Orthorhombic Pd5PtGe3 from first principles

The starting structure is that of Pd2Ge (P-62m), with 1/6 of the Pd replaced by Pt in one ordered arrangement.

The geometry is from PBEsol (GPAW, 500 eV cutoff) under symmetry constraints. Values from the machine-learned potential MACE-MPA-0 follow a separate relaxation.

Computing times, on virtual CPUs of a shared server
Method | k-points | One run
PBEsol (GPAW) | 9×5×5 | 3.2 min on 2 CPUs
MACE-MPA-0 | n/a | under 1 s on 1 CPU
One run is the wall time to compute the 9-atom cell from scratch, at fixed geometry with those k-points, plus any analysis of its bands, orbitals and charges, which differs between methods.

The density of states is a broadened average over interpolated bands, and can be 20% or more from the value at the Fermi level itself.

The crystal is orthorhombic, Amm2 (No. 38), with a = 3.487 Å, b = 11.511 Å, c = 6.662 Å. Its sites are Ge 4d (0, 0.3328, 0.001), 2b (1/2, 0, 0.002); Pd 2b (1/2, 0, 0.610), 4e (1/2, 0.1987, 0.192), 4d (0, 0.3663, 0.366); Pt 2a (0, 0, 0.270).

At 0 K, MACE-MPA-0 finds no imaginary vibration in a supercell of 72 atoms.

Formation energy (eV/atom): PBEsol gives −0.563, MACE-MPA-0 gives −0.528
Volume per atom (Å³): PBEsol gives 14.86, MACE-MPA-0 gives 15.57
Bulk modulus (GPa): MACE-MPA-0 gives 160
Density of states at E_F (states/eV per atom): PBEsol gives 0.24

It has no band gap in PBEsol.